Relaxed structures: GeSi7

One point defect at a time was put into GeSi7: Si vacancy (site 3 of 7); Li interstitial. The perfect cell has 32 atoms. Its lattice was held, and the atoms relaxed.

A neutral Li interstitial in GeSi7 (R3m), 32-atom cell, relaxed in PBEsol (GPAW):
{"group": "R3m", "cell": {"a": 7.737, "c": 37.862}, "sites": [["Ge", "3a", 0, 0, 0.8752], ["Ge", "9b", 0.168, 0.336, 0.208], ["Li", "3a", 0, 0, 0.2492], ["Si", "3a", 0, 0, 0.1225], ["Si", "3a", 0, 0, 0.184], ["Si", "3a", 0, 0, 0.375], ["Si", "3a", 0, 0, 0.4371], ["Si", "3a", 0, 0, 0.6278], ["Si", "3a", 0, 0, 0.6894], ["Si", "3a", 0, 0, 0.9385], ["Si", "9b", 0.0005, 0.5002, 0.124], ["Si", "9b", 0.0015, 0.5007, 0.437], ["Si", "9b", 0.0018, 0.5009, 0.626], ["Si", "9b", 0.1672, 0.3345, 0.0215], ["Si", "9b", 0.1673, 0.3347, 0.7081], ["Si", "9b", 0.1678, 0.3357, 0.5194], ["Si", "9b", 0.171, 0.342, 0.2729]]}
